Relaxed structures: LaYPS

In LaYPS, every Y atom was replaced by Sc or Lu. Each began in the structure of LaYPS, and the atoms and the lattice relaxed within its symmetry.

LaYPS (R3m), relaxed in optB88-vdW (VASP):
{"group": "R3m", "cell": {"a": 4.083, "c": 20.092}, "sites": [["La", "3a", 0, 0, 0.9996], ["P", "3a", 0, 0, 0.753], ["S", "3a", 0, 0, 0.2418], ["Y", "3a", 0, 0, 0.4954]]}

LaYPS (R3m), relaxed in rMS-RPBEl (VASP):
{"group": "R3m", "cell": {"a": 4.093, "c": 20.21}, "sites": [["La", "3a", 0, 0, 0.0004], ["P", "3a", 0, 0, 0.7525], ["S", "3a", 0, 0, 0.2421], ["Y", "3a", 0, 0, 0.4947]]}

LaScPS (R3m), relaxed in PBEsol (our DFT code):
{"group": "R3m", "cell": {"a": 3.914, "c": 19.345}, "sites": [["La", "3a", 0, 0, 0.0007], ["P", "3a", 0, 0, 0.242], ["S", "3a", 0, 0, 0.7631], ["Sc", "3a", 0, 0, 0.5045]]}

LaScPS (R3m), relaxed in rMS-RPBEl (VASP):
{"group": "R3m", "cell": {"a": 3.976, "c": 19.69}, "sites": [["La", "3a", 0, 0, 0.0003], ["P", "3a", 0, 0, 0.7574], ["S", "3a", 0, 0, 0.2376], ["Sc", "3a", 0, 0, 0.4944]]}

LaLuPS (R3m), relaxed in PBEsol (our DFT code):
{"group": "R3m", "cell": {"a": 3.977, "c": 19.667}, "sites": [["La", "3a", 0, 0, 0.0006], ["Lu", "3a", 0, 0, 0.5044], ["P", "3a", 0, 0, 0.2447], ["S", "3a", 0, 0, 0.7606]]}

LaLuPS (R3m), relaxed in optB88-vdW (VASP):
{"group": "R3m", "cell": {"a": 4.026, "c": 19.933}, "sites": [["La", "3a", 0, 0, 0.9998], ["Lu", "3a", 0, 0, 0.495], ["P", "3a", 0, 0, 0.7554], ["S", "3a", 0, 0, 0.2395]]}

LaLuPS (R3m), relaxed in rMS-RPBEl (VASP):
{"group": "R3m", "cell": {"a": 4.028, "c": 19.987}, "sites": [["La", "3a", 0, 0, 0.0005], ["Lu", "3a", 0, 0, 0.4946], ["P", "3a", 0, 0, 0.7553], ["S", "3a", 0, 0, 0.2394]]}

LaScPS (R3m), held on the lattice of LaYPS, relaxed in r2SCAN (our DFT code):
{"group": "R3m", "cell": {"a": 4.088, "c": 20.169}, "sites": [["La", "3a", 0, 0, 0.0009], ["P", "3a", 0, 0, 0.7577], ["S", "3a", 0, 0, 0.2382], ["Sc", "3a", 0, 0, 0.493]]}

LaScPS (R3m), held on the lattice of LaYPS, relaxed in PBEsol (our DFT code):
{"group": "R3m", "cell": {"a": 4.037, "c": 19.85}, "sites": [["La", "3a", 0, 0, 0.0001], ["P", "3a", 0, 0, 0.7576], ["S", "3a", 0, 0, 0.2378], ["Sc", "3a", 0, 0, 0.4941]]}

LaScPS (R3m), held on the lattice of LaYPS, relaxed in rMS-RPBEl (VASP):
{"group": "R3m", "cell": {"a": 4.093, "c": 20.21}, "sites": [["La", "3a", 0, 0, 0.9986], ["P", "3a", 0, 0, 0.2429], ["S", "3a", 0, 0, 0.7613], ["Sc", "3a", 0, 0, 0.5076]]}
